Relaxed structures: Hf2Ta3V2C7

The amount of P in Hf2Ta3V2C7 was varied, by putting it in place of one C atom (site 3 of 7) in cells of 42 and 14 atoms. In each cell the atoms and the lattice relaxed.

Hf2Ta3V2C7 (R3m), relaxed in r2SCAN:
{"group": "R3m", "cell": {"a": 3.149, "c": 53.161}, "sites": [["C", "3a", 0, 0, 0.0698], ["C", "3a", 0, 0, 0.2122], ["C", "3a", 0, 0, 0.3596], ["C", "3a", 0, 0, 0.5021], ["C", "3a", 0, 0, 0.6451], ["C", "3a", 0, 0, 0.7841], ["C", "3a", 0, 0, 0.9268], ["Hf", "3a", 0, 0, 0.1441], ["Hf", "3a", 0, 0, 0.2859], ["Ta", "3a", 0, 0, 0.0031], ["Ta", "3a", 0, 0, 0.4262], ["Ta", "3a", 0, 0, 0.5688], ["V", "3a", 0, 0, 0.7146], ["V", "3a", 0, 0, 0.8576]]}

Hf2Ta3V2C7 (R3m), relaxed in HSE06:
{"group": "R3m", "cell": {"a": 3.139, "c": 52.899}, "sites": [["C", "3a", 0, 0, 0.0697], ["C", "3a", 0, 0, 0.2118], ["C", "3a", 0, 0, 0.3598], ["C", "3a", 0, 0, 0.5023], ["C", "3a", 0, 0, 0.6453], ["C", "3a", 0, 0, 0.784], ["C", "3a", 0, 0, 0.9267], ["Hf", "3a", 0, 0, 0.1441], ["Hf", "3a", 0, 0, 0.2859], ["Ta", "3a", 0, 0, 0.0034], ["Ta", "3a", 0, 0, 0.426], ["Ta", "3a", 0, 0, 0.5686], ["V", "3a", 0, 0, 0.7146], ["V", "3a", 0, 0, 0.8577]]}

Hf2Ta3V2C7 (R3m), relaxed in HSE12s:
{"group": "R3m", "cell": {"a": 3.134, "c": 52.813}, "sites": [["C", "3a", 0, 0, 0.0733], ["C", "3a", 0, 0, 0.216], ["C", "3a", 0, 0, 0.3547], ["C", "3a", 0, 0, 0.4976], ["C", "3a", 0, 0, 0.6401], ["C", "3a", 0, 0, 0.7883], ["C", "3a", 0, 0, 0.9304], ["Hf", "3a", 0, 0, 0.7141], ["Hf", "3a", 0, 0, 0.8559], ["Ta", "3a", 0, 0, 0.4315], ["Ta", "3a", 0, 0, 0.574], ["Ta", "3a", 0, 0, 0.9965], ["V", "3a", 0, 0, 0.1423], ["V", "3a", 0, 0, 0.2854]]}

P substituting for C (site 3 of 7) in Hf2Ta3V2C7 (R3m), 4.76% P, relaxed in r2SCAN:
42
Lattice="0 5.4942 0 4.7581 -2.7471 0 -1.5861 -0.9157 -17.8349" pbc="T T T"
Ta 1.584 -0.917 -17.641
Ta -0.001 1.834 -17.642
Ta 3.174 1.83 -17.642
C 3.172 -1.832 -16.421
C 1.586 0.916 -16.421
C 0 3.663 -16.419
V 0 0.004 -15.259
V 3.171 -0.001 -15.257
V 1.59 2.745 -15.259
C 1.586 -0.915 -14.107
C 0 1.831 -14.113
C 3.171 1.832 -14.113
Ta 3.167 -1.829 -12.895
Ta 1.585 0.91 -12.895
Ta 0.004 3.665 -12.898
C -0.002 0.002 -11.583
C 3.174 0.001 -11.583
C 1.586 2.744 -11.583
Hf 0 1.832 -10.229
Hf 3.172 1.831 -10.229
Hf 1.586 -0.916 -10.145
C 3.173 -1.832 -8.874
C 1.586 0.917 -8.874
C -0.002 3.662 -8.874
V -0.285 0.166 -7.653
V 3.457 0.165 -7.654
V 1.587 2.417 -7.653
P 1.586 -0.916 -6.779
C 0 1.831 -6.438
C 3.172 1.832 -6.437
Ta 3.233 -1.866 -5.127
Ta 1.586 0.985 -5.127
Ta -0.061 3.627 -5.129
C -0.001 0 -3.864
C 3.173 0 -3.864
C 1.586 2.746 -3.864
Hf 1.586 -0.916 -2.49
Hf 0 1.832 -2.46
Hf 3.172 1.831 -2.46
C 3.171 -1.831 -1.111
C 1.586 0.915 -1.111
C 0.001 3.663 -1.111

P substituting for C (site 3 of 7) in Hf2Ta3V2C7 (R3m), 4.76% P, relaxed in PBEsol:
42
Lattice="0 5.4582 0 4.7269 -2.7292 0 -1.5755 -0.9096 -17.7218" pbc="T T T"
Ta 1.574 -0.911 -17.531
Ta 0 1.822 -17.532
Ta 3.153 1.818 -17.532
C 3.152 -1.82 -16.301
C 1.576 0.91 -16.301
C 0 3.639 -16.298
V 0.002 0.003 -15.163
V 3.149 -0.002 -15.163
V 1.579 2.729 -15.163
C 1.576 -0.909 -14.029
C 0 1.819 -14.034
C 3.151 1.82 -14.035
Ta 3.148 -1.818 -12.807
Ta 1.576 0.906 -12.807
Ta 0.003 3.641 -12.81
C -0.003 0.003 -11.507
C 3.155 0.002 -11.507
C 1.576 2.725 -11.507
Hf 0 1.82 -10.154
Hf 3.152 1.82 -10.154
Hf 1.576 -0.91 -10.1
C 3.135 -1.81 -8.802
C 1.576 0.891 -8.802
C 0.016 3.648 -8.802
V -0.287 0.166 -7.601
V 3.438 0.166 -7.603
V 1.576 2.397 -7.601
P 1.575 -0.91 -6.79
C 0 1.819 -6.4
C 3.151 1.82 -6.4
Ta 3.2 -1.847 -5.1
Ta 1.576 0.966 -5.1
Ta -0.049 3.61 -5.101
C -0.002 0.001 -3.842
C 3.153 0.001 -3.842
C 1.575 2.727 -3.842
Hf 1.576 -0.91 -2.471
Hf 0 1.82 -2.449
Hf 3.151 1.819 -2.449
C 3.15 -1.819 -1.103
C 1.576 0.908 -1.103
C 0.001 3.639 -1.103

P substituting for C (site 3 of 7) in Hf2Ta3V2C7 (R3m), 4.76% P, relaxed in HSE06:
42
Lattice="0 5.4767 0 4.7429 -2.7384 0 -1.5811 -0.9129 -17.7462" pbc="T T T"
Ta 1.578 -0.914 -17.539
Ta -0.001 1.828 -17.539
Ta 3.164 1.823 -17.539
C 3.162 -1.826 -16.323
C 1.581 0.913 -16.323
C 0 3.651 -16.319
V 0.001 0.002 -15.179
V 3.161 0 -15.177
V 1.583 2.738 -15.179
C 1.582 -0.912 -14.051
C 0 1.825 -14.056
C 3.161 1.826 -14.056
Ta 3.157 -1.824 -12.843
Ta 1.58 0.908 -12.843
Ta 0.004 3.653 -12.845
C -0.002 0.002 -11.529
C 3.163 0.001 -11.529
C 1.581 2.736 -11.529
Hf 0 1.826 -10.179
Hf 3.162 1.826 -10.179
Hf 1.581 -0.913 -10.104
C 3.162 -1.826 -8.812
C 1.581 0.913 -8.812
C -0.001 3.65 -8.813
V -0.295 0.171 -7.606
V 3.457 0.17 -7.607
V 1.582 2.397 -7.606
P 1.581 -0.913 -6.8
C 0 1.825 -6.41
C 3.162 1.826 -6.41
Ta 3.221 -1.859 -5.116
Ta 1.581 0.98 -5.116
Ta -0.06 3.617 -5.118
C -0.004 0.002 -3.853
C 3.166 0.002 -3.853
C 1.581 2.734 -3.853
Hf 1.581 -0.913 -2.473
Hf 0 1.826 -2.443
Hf 3.162 1.825 -2.443
C 3.161 -1.825 -1.096
C 1.581 0.911 -1.096
C 0.001 3.652 -1.096

P substituting for C (site 3 of 7) in Hf2Ta3V2C7 (R3m), 4.76% P, relaxed in HSE12s:
42
Lattice="0 5.4678 0.0001 4.7353 -2.7339 0.0001 -1.5787 -0.9115 -17.72" pbc="T T T"
Ta 1.576 -0.913 -17.513
Ta -0.001 1.825 -17.512
Ta 3.158 1.82 -17.512
C 3.157 -1.823 -16.295
C 1.578 0.911 -16.295
C 0 3.645 -16.292
V 0 0.002 -15.156
V 3.156 0 -15.155
V 1.581 2.733 -15.156
C 1.579 -0.911 -14.033
C 0 1.822 -14.037
C 3.156 1.823 -14.037
Ta 3.152 -1.821 -12.823
Ta 1.578 0.906 -12.823
Ta 0.004 3.647 -12.825
C -0.002 0.001 -11.512
C 3.158 0 -11.512
C 1.579 2.732 -11.512
Hf 0 1.823 -10.162
Hf 3.157 1.822 -10.162
Hf 1.578 -0.911 -10.088
C 3.16 -1.825 -8.794
C 1.578 0.915 -8.794
C -0.004 3.643 -8.794
V -0.296 0.172 -7.594
V 3.453 0.171 -7.594
V 1.579 2.391 -7.593
P 1.578 -0.912 -6.796
C 0 1.822 -6.404
C 3.157 1.823 -6.404
Ta 3.216 -1.856 -5.111
Ta 1.579 0.979 -5.111
Ta -0.06 3.611 -5.114
C -0.005 0.003 -3.85
C 3.161 0.002 -3.851
C 1.578 2.729 -3.85
Hf 1.578 -0.911 -2.471
Hf 0 1.823 -2.44
Hf 3.157 1.822 -2.44
C 3.155 -1.822 -1.092
C 1.578 0.91 -1.092
C 0.002 3.646 -1.092

P substituting for C (site 3 of 7) in Hf2Ta3V2C7 (R3m), 14.3% P, relaxed in r2SCAN:
14
Lattice="3.1681 0 0 -1.5841 -2.7437 0 0 1.8291 -18.6125" pbc="T T T"
Ta 1.584 -0.915 -18.321
C 1.584 0.915 -17.093
V 0 0 -15.938
C 1.584 -0.915 -14.764
Ta 1.584 0.915 -13.529
C 0 0 -12.255
Hf 1.584 -0.915 -10.845
C 1.584 0.915 -9.464
V 0 0 -8.468
P 1.584 -0.915 -6.786
Ta 0 -1.829 -4.955
C 0 0 -3.775
Hf 1.584 -0.915 -2.402
C 0 -1.829 -0.999

P substituting for C (site 3 of 7) in Hf2Ta3V2C7 (R3m), 14.3% P, relaxed in PBEsol:
14
Lattice="3.1439 0 0 -1.572 -2.7227 0 0 1.8151 -18.5418" pbc="T T T"
Ta 1.572 -0.908 -18.249
C 1.572 0.908 -17.011
V 0 0 -15.876
C 1.572 -0.908 -14.721
Ta 1.572 0.908 -13.476
C 0 0 -12.211
Hf 1.572 -0.908 -10.814
C 1.572 0.908 -9.43
V 0 0 -8.446
P 1.572 -0.908 -6.777
Ta 0 -1.815 -4.931
C 0 0 -3.751
Hf 1.572 -0.908 -2.384
C 0 -1.815 -0.988

P substituting for C (site 3 of 7) in Hf2Ta3V2C7 (R3m), 14.3% P, relaxed in HSE06:
14
Lattice="3.1549 0 0 -1.5774 -2.7322 0 0 1.8215 -18.5449" pbc="T T T"
Ta 1.577 -0.911 -18.238
C 1.577 0.911 -17.015
V 0 0 -15.878
C 1.577 -0.911 -14.721
Ta 1.577 0.911 -13.491
C 0 0 -12.218
Hf 1.577 -0.911 -10.801
C 1.577 0.911 -9.421
V 0 0 -8.433
P 1.577 -0.911 -6.791
Ta 0 -1.821 -4.942
C 0 0 -3.763
Hf 1.577 -0.911 -2.392
C 0 -1.821 -0.984

P substituting for C (site 3 of 7) in Hf2Ta3V2C7 (R3m), 14.3% P, relaxed in HSE12s:
14
Lattice="3.1503 0 0 -1.5752 -2.7283 0 0 1.8188 -18.5106" pbc="T T T"
Ta 1.575 -0.909 -18.2
C 1.575 0.909 -16.979
V 0 0 -15.849
C 1.575 -0.909 -14.697
Ta 1.575 0.909 -13.467
C 0 0 -12.198
Hf 1.575 -0.909 -10.78
C 1.575 0.909 -9.399
V 0 0 -8.417
P 1.575 -0.909 -6.784
Ta 0 -1.819 -4.934
C 0 0 -3.76
Hf 1.575 -0.909 -2.386
C 0 -1.819 -0.98
